Relaxed structures: TiO2

In TiO2, one O atom in 16 was replaced by N, P or Cl. All runs used one cell of 24 atoms, in which the atoms and the lattice relaxed.

N substituting for O in TiO2 (P42/mnm), 1 in 16, spin-polarized, relaxed in PBE (VASP):
{"group": "Imm2", "cell": {"a": 6.566, "b": 11.912, "c": 6.599}, "sites": [["N", "2a", 0, 0, 0.8006], ["O", "2a", 0, 0, 0.1926], ["O", "2b", 0, 0.5, 0.1939], ["O", "2b", 0, 0.5, 0.8032], ["O", "4d", 0, 0.252, 0.8029], ["O", "4d", 0, 0.2537, 0.1967], ["O", "8e", 0.1945, 0.1255, 0.4981], ["O", "8e", 0.1969, 0.3761, 0.4988], ["Ti", "2a", 0, 0, 0.4988], ["Ti", "2b", 0, 0.5, 0.5008], ["Ti", "4d", 0, 0.1255, 0.0068], ["Ti", "4d", 0, 0.2495, 0.5044], ["Ti", "4d", 0, 0.3751, 0.0005]]}

P substituting for O in TiO2 (P42/mnm), 1 in 16, spin-polarized, relaxed in PBE (VASP):
24
Lattice="-5.1875 5.2056 0 -4.5993 -4.6161 0 4.8934 -0.2947 5.925" pbc="T T T"
O -6.335 -1.094 0.033
O -3.514 1.789 0.027
Ti -5.218 5.078 0.009
Ti -2.244 -2.693 1.496
P -3.747 -0.813 1.496
O -1.042 0.987 1.496
O -5.87 1.292 1.496
Ti -2.27 2.327 1.496
O -4.303 4.422 1.496
O -1.374 -1.505 3.018
Ti -0.03 -0.128 2.983
O -3.514 1.789 2.965
O -1.736 3.522 2.959
O -3.154 -3.234 3.057
Ti -5.04 0.533 3.051
O -0.914 0.891 4.344
O 0.993 -0.979 4.412
Ti -2.879 2.947 4.436
Ti -2.584 -1.964 4.481
O -3.9 -0.685 4.505
O -0.619 -4.02 4.573
Ti -0.146 0.238 5.866
O -3.448 1.677 5.86
O -1.668 3.406 5.899

Cl substituting for O in TiO2 (P42/mnm), 1 in 16, spin-polarized, relaxed in PBE (VASP):
{"group": "Imm2", "cell": {"a": 6.518, "b": 12.003, "c": 6.905}, "sites": [["Cl", "2a", 0, 0, 0.2149], ["O", "2a", 0, 0, 0.8243], ["O", "2b", 0, 0.5, 0.1934], ["O", "2b", 0, 0.5, 0.8033], ["O", "4d", 0, 0.2481, 0.1895], ["O", "4d", 0, 0.26, 0.8033], ["O", "8e", 0.1933, 0.1254, 0.5169], ["O", "8e", 0.1939, 0.3731, 0.4882], ["Ti", "2a", 0, 0, 0.5589], ["Ti", "2b", 0, 0.5, 0.5082], ["Ti", "4d", 0, 0.1456, 0.9726], ["Ti", "4d", 0, 0.2494, 0.47], ["Ti", "4d", 0, 0.383, 0.0029]]}
